Relaxed structures: InCl

Films of InCl with (100) faces were cut to different thicknesses. Each has the bulk's composition, and bare surfaces. The in-plane lattice was held at the bulk's, and all atoms relaxed.

The (100) surface of InCl (Cmcm), 4.3 Å film, relaxed in r2SCAN (VASP):
8
Lattice="4.447 0 0 0 12.3412 0 0 0 15.1379" pbc="T T F"
In 1.112 1.585 6.48
In 3.335 10.756 6.48
Cl 1.112 4.38 6.864
Cl 3.335 7.961 6.864
Cl 3.335 1.79 8.274
Cl 1.112 10.551 8.274
In 3.335 4.585 8.657
In 1.112 7.756 8.657

The (100) surface of InCl (Cmcm), 4.3 Å film, relaxed in PBEsol (Quantum ESPRESSO):
8
Lattice="4.3656 0 0 0 11.8686 0 0 0 15.1379" pbc="T T F"
In 1.091 1.38 6.662
Cl 1.091 4.19 6.706
Cl 3.274 7.679 6.706
In 3.274 10.489 6.662
Cl 3.274 1.745 8.432
Cl 1.091 10.124 8.432
In 3.274 4.555 8.475
In 1.091 7.314 8.475

The (100) surface of InCl (Cmcm), 6.4 Å film, relaxed in r2SCAN (VASP):
12
Lattice="4.447 0 0 0 12.3412 0 0 0 17.2758" pbc="T T F"
In 1.112 1.483 6.552
In 3.335 10.858 6.552
Cl 1.112 4.068 6.699
Cl 3.335 8.273 6.699
Cl 3.335 1.635 8.638
In 3.335 4.872 8.638
In 1.112 7.469 8.638
Cl 1.112 10.706 8.638
Cl 1.112 4.068 10.577
Cl 3.335 8.273 10.577
In 1.112 1.483 10.724
In 3.335 10.858 10.724

The (100) surface of InCl (Cmcm), 6.4 Å film, relaxed in PBEsol (Quantum ESPRESSO):
12
Lattice="4.3656 0 0 0 11.8686 0 0 0 17.2758" pbc="T T F"
In 1.091 1.35 6.59
In 3.274 10.518 6.59
Cl 1.091 3.927 6.702
Cl 3.274 7.941 6.702
Cl 3.274 1.523 8.638
In 3.274 4.694 8.638
In 1.091 7.174 8.638
Cl 1.091 10.346 8.638
Cl 1.091 3.927 10.574
Cl 3.274 7.941 10.574
In 1.091 1.35 10.686
In 3.274 10.518 10.686

The (100) surface of InCl (Cmcm), 8.6 Å film, relaxed in r2SCAN (VASP):
16
Lattice="4.447 0 0 0 12.3412 0 0 0 19.4138" pbc="T T F"
In 1.112 1.506 6.636
Cl 1.112 4.202 6.564
Cl 3.335 8.139 6.564
In 3.335 10.835 6.636
In 3.335 4.835 8.38
In 1.112 7.506 8.38
Cl 3.335 1.905 8.51
Cl 1.112 10.436 8.51
Cl 1.112 4.265 10.904
Cl 3.335 8.076 10.904
In 1.112 1.335 11.034
In 3.335 11.006 11.034
Cl 3.335 1.969 12.849
In 3.335 4.665 12.778
In 1.112 7.676 12.778
Cl 1.112 10.373 12.849

The (100) surface of InCl (Cmcm), 8.6 Å film, relaxed in PBEsol (Quantum ESPRESSO):
16
Lattice="4.3656 0 0 0 11.8686 0 0 0 19.4138" pbc="T T F"
Cl 1.091 3.997 6.558
Cl 3.274 7.871 6.558
In 1.091 1.326 6.754
In 3.274 10.543 6.754
In 3.274 4.668 8.359
In 1.091 7.201 8.359
Cl 3.274 1.744 8.625
Cl 1.091 10.124 8.625
Cl 1.091 4.19 10.789
Cl 3.274 7.679 10.789
In 1.091 1.267 11.054
In 3.274 10.602 11.054
In 3.274 4.608 12.66
In 1.091 7.26 12.66
Cl 3.274 1.937 12.856
Cl 1.091 9.932 12.856
